Computed properties of Ta6Cu3Pd (Amm2)

This crystal was built from Ta3Pd2 (I4/mmm) by replacing 75% of the Pd by Cu in an ordered pattern.

Method
The geometry is from r2SCAN (VASP, 500 eV cutoff) under symmetry constraints. Values from PBEsol (Quantum ESPRESSO) and the machine-learned potential PET-MAD-S 1.6 follow a separate relaxation.

Computing times, on virtual CPUs of a shared AMD EPYC server
Method | k-points | One run
r2SCAN (VASP) | 7×7×7 | not given
r2SCAN (GPAW) | 7×7×7 | 15 min on 8 CPUs
PBEsol (Quantum ESPRESSO) | 7×7×7 | not given
PET-MAD-S 1.6 | n/a | under 1 s on 1 CPU
One run is the wall time to compute the 10-atom cell from scratch, at fixed geometry with those k-points, plus any analysis of its bands, orbitals and charges, which differs between methods.

The density of states is a broadened average over interpolated bands, and can be 20% or more from the value at the Fermi level itself.

Structure
The crystal is orthorhombic (Amm2). Its primitive cell in extended XYZ format, in Å:
10
Lattice="0 3.2744 -3.2744 0 -3.2749 -3.2749 -7.4158 1.6375 1.6375" pbc="T T T"
Cu -3.044 0 0
Cu -3.037 0 -3.275
Cu -4.328 1.637 -1.637
Pd -4.347 -1.637 -1.637
Ta -0.045 0 0
Ta -7.412 1.637 -1.637
Ta -5.817 0 0
Ta -5.817 0 -3.275
Ta -1.618 1.637 -1.637
Ta -1.613 -1.637 -1.637

Properties
Property | Method and value
Formation energy (eV/atom) | r2SCAN gives −0.059, PBEsol gives −0.071, PET-MAD-S 1.6 gives −0.059
Volume per atom (Å³) | r2SCAN gives 15.90, PBEsol gives 15.55, PET-MAD-S 1.6 gives 15.84
Bulk modulus (GPa) | PET-MAD-S 1.6 gives 172
Density of states within 0.4 eV of E_F (states/eV per atom) | r2SCAN gives 0.59, PBEsol gives 0.61

It has no band gap in r2SCAN, and the states at the Fermi level are mainly Ta d.

Stability
At 0 K, PET-MAD-S 1.6 finds no imaginary vibration in a supercell of 80 atoms. Its r2SCAN energy of mixing from Ta3Pd2 and Ta3Cu2 in the I4/mmm structure is −15 meV/atom.